Relaxed structures: HfSnS4

In HfSnS4, every S atom was replaced by O, Se or Te. Each began in the structure of HfSnS4, and the atoms and the lattice relaxed within its symmetry.

HfSnS4 (C2/m), relaxed in r2SCAN+D3(BJ) (our DFT code):
{"group": "C2/m", "cell": {"a": 13.38, "b": 3.635, "c": 6.373, "beta": 117.43}, "sites": [["Hf", "2a", 0, 0, 0], ["S", "4i", 0.1219, 0.5, 0.9571], ["S", "4i", 0.1223, 0, 0.4544], ["Sn", "2d", 0, 0.5, 0.5]]}

HfSnS4 (C2/m), relaxed in rVV10 (our DFT code):
{"group": "C2/m", "cell": {"a": 13.255, "b": 3.692, "c": 6.5, "beta": 118.06}, "sites": [["Hf", "2a", 0, 0, 0], ["S", "4i", 0.1251, 0.5, 0.9625], ["S", "4i", 0.1263, 0, 0.4542], ["Sn", "2d", 0, 0.5, 0.5]]}

HfSnS4 (C2/m), relaxed in HSE06+D3(BJ) (our DFT code):
{"group": "C2/m", "cell": {"a": 13.0, "b": 3.603, "c": 6.305, "beta": 118.08}, "sites": [["Hf", "2a", 0, 0, 0], ["S", "4i", 0.1265, 0.5, 0.9611], ["S", "4i", 0.1265, 0, 0.4602], ["Sn", "2d", 0, 0.5, 0.5]]}

HfSnS4 (C2/m), relaxed in rev-vdW-DF2 (CP2K):
{"group": "C2/m", "cell": {"a": 13.11, "b": 3.667, "c": 6.455, "beta": 118.24}, "sites": [["Hf", "2a", 0, 0, 0], ["S", "4i", 0.1269, 0.5, 0.9677], ["S", "4i", 0.1283, 0, 0.4532], ["Sn", "2d", 0, 0.5, 0.5]]}

HfSnO4 (C2/m), relaxed in r2SCAN+D3(BJ) (our DFT code):
{"group": "C2/m", "cell": {"a": 10.699, "b": 3.209, "c": 5.593, "beta": 121.38}, "sites": [["Hf", "2a", 0, 0, 0], ["O", "4i", 0.1048, 0.5, 0.937], ["O", "4i", 0.1072, 0, 0.4441], ["Sn", "2d", 0, 0.5, 0.5]]}

HfSnO4 (C2/m), relaxed in rVV10 (our DFT code):
{"group": "C2/m", "cell": {"a": 10.666, "b": 3.262, "c": 5.698, "beta": 122.17}, "sites": [["Hf", "2a", 0, 0, 0], ["O", "4i", 0.1073, 0.5, 0.9417], ["O", "4i", 0.1106, 0, 0.4459], ["Sn", "2d", 0, 0.5, 0.5]]}

HfSnO4 (C2/m), relaxed in BEEF-vdW (VASP):
{"group": "C2/m", "cell": {"a": 11.32, "b": 3.245, "c": 5.665, "beta": 119.96}, "sites": [["Hf", "2a", 0, 0, 0], ["O", "4i", 0.0986, 0.5, 0.9344], ["O", "4i", 0.1014, 0, 0.4359], ["Sn", "2d", 0, 0.5, 0.5]]}

HfSnO4 (C2/m), relaxed in HSE06+D3(BJ) (our DFT code):
{"group": "C2/m", "cell": {"a": 10.551, "b": 3.198, "c": 5.569, "beta": 121.74}, "sites": [["Hf", "2a", 0, 0, 0], ["O", "4i", 0.1061, 0.5, 0.9376], ["O", "4i", 0.1086, 0, 0.4463], ["Sn", "2d", 0, 0.5, 0.5]]}

HfSnSe4 (C2/m), relaxed in r2SCAN+D3(BJ) (our DFT code):
{"group": "C2/m", "cell": {"a": 13.974, "b": 3.777, "c": 6.649, "beta": 117.18}, "sites": [["Hf", "2a", 0, 0, 0], ["Se", "4i", 0.1256, 0.5, 0.9619], ["Se", "4i", 0.1259, 0, 0.4541], ["Sn", "2d", 0, 0.5, 0.5]]}

HfSnSe4 (C2/m), relaxed in rVV10 (our DFT code):
{"group": "C2/m", "cell": {"a": 13.836, "b": 3.845, "c": 6.837, "beta": 118.35}, "sites": [["Hf", "2a", 0, 0, 0], ["Se", "4i", 0.1299, 0.5, 0.9695], ["Se", "4i", 0.1312, 0, 0.4521], ["Sn", "2d", 0, 0.5, 0.5]]}

HfSnSe4 (C2/m), relaxed in BEEF-vdW (VASP):
{"group": "C2/m", "cell": {"a": 15.061, "b": 3.799, "c": 6.776, "beta": 115.93}, "sites": [["Hf", "2a", 0, 0, 0], ["Se", "4i", 0.1176, 0.5, 0.9577], ["Se", "4i", 0.1176, 0, 0.4415], ["Sn", "2d", 0, 0.5, 0.5]]}

HfSnSe4 (C2/m), relaxed in HSE06+D3(BJ) (our DFT code):
{"group": "C2/m", "cell": {"a": 13.571, "b": 3.735, "c": 6.548, "beta": 117.69}, "sites": [["Hf", "2a", 0, 0, 0], ["Se", "4i", 0.1306, 0.5, 0.9663], ["Se", "4i", 0.1306, 0, 0.4616], ["Sn", "2d", 0, 0.5, 0.5]]}

HfSnTe4 (C2/m), relaxed in r2SCAN+D3(BJ) (our DFT code):
{"group": "C2/m", "cell": {"a": 15.072, "b": 3.966, "c": 7.313, "beta": 118.51}, "sites": [["Hf", "2a", 0, 0, 0], ["Sn", "2d", 0, 0.5, 0.5], ["Te", "4i", 0.1299, 0.5, 0.2884], ["Te", "4i", 0.1303, 0, 0.8098]]}

HfSnTe4 (C2/m), relaxed in rVV10 (our DFT code):
{"group": "C2/m", "cell": {"a": 14.807, "b": 4.046, "c": 7.567, "beta": 119.93}, "sites": [["Hf", "2a", 0, 0, 0], ["Sn", "2d", 0, 0.5, 0.5], ["Te", "4i", 0.1344, 0.5, 0.2885], ["Te", "4i", 0.138, 0, 0.8265]]}

HfSnTe4 (C2/m), relaxed in BEEF-vdW (VASP):
{"group": "C2/m", "cell": {"a": 15.302, "b": 4.023, "c": 7.465, "beta": 117.68}, "sites": [["Hf", "2a", 0, 0, 0], ["Sn", "2d", 0, 0.5, 0.5], ["Te", "4i", 0.128, 0.5, 0.2795], ["Te", "4i", 0.1295, 0, 0.8117]]}

HfSnTe4 (C2/m), relaxed in HSE06+D3(BJ) (our DFT code):
{"group": "C2/m", "cell": {"a": 14.421, "b": 3.88, "c": 7.21, "beta": 119.32}, "sites": [["Hf", "2a", 0, 0, 0], ["Sn", "2d", 0, 0.5, 0.5], ["Te", "4i", 0.137, 0.5, 0.2968], ["Te", "4i", 0.138, 0, 0.8172]]}

HfSnTe4 (C2/m), relaxed in rev-vdW-DF2 (CP2K):
{"group": "C2/m", "cell": {"a": 14.841, "b": 4.029, "c": 7.504, "beta": 119.13}, "sites": [["Hf", "2a", 0, 0, 0], ["Sn", "2d", 0, 0.5, 0.5], ["Te", "4i", 0.1328, 0.5, 0.2843], ["Te", "4i", 0.1359, 0, 0.8236]]}

HfSnSe4 (C2/m), held on the lattice of HfSnS4, relaxed in r2SCAN+D3(BJ) (our DFT code):
{"group": "C2/m", "cell": {"a": 13.386, "b": 3.636, "c": 6.374, "beta": 117.48}, "sites": [["Hf", "2a", 0, 0, 0], ["Se", "4i", 0.1349, 0.5, 0.9712], ["Se", "4i", 0.1354, 0, 0.4641], ["Sn", "2d", 0, 0.5, 0.5]]}

HfSnSe4 (C2/m), held on the lattice of HfSnS4, relaxed in rVV10 (our DFT code):
{"group": "C2/m", "cell": {"a": 13.255, "b": 3.692, "c": 6.5, "beta": 118.06}, "sites": [["Hf", "2a", 0, 0, 0], ["Se", "4i", 0.1387, 0.5, 0.9769], ["Se", "4i", 0.1401, 0, 0.4624], ["Sn", "2d", 0, 0.5, 0.5]]}

HfSnSe4 (C2/m), held on the lattice of HfSnS4, relaxed in BEEF-vdW (VASP):
{"group": "C2/m", "cell": {"a": 14.163, "b": 3.673, "c": 6.453, "beta": 116.24}, "sites": [["Hf", "2a", 0, 0, 0], ["Se", "4i", 0.1292, 0.5, 0.9682], ["Se", "4i", 0.1299, 0, 0.4543], ["Sn", "2d", 0, 0.5, 0.5]]}

HfSnSe4 (C2/m), held on the lattice of HfSnS4, relaxed in HSE06+D3(BJ) (our DFT code):
{"group": "C2/m", "cell": {"a": 13.0, "b": 3.604, "c": 6.306, "beta": 118.04}, "sites": [["Hf", "2a", 0, 0, 0], ["Se", "4i", 0.1392, 0.5, 0.9752], ["Se", "4i", 0.1399, 0, 0.4704], ["Sn", "2d", 0, 0.5, 0.5]]}
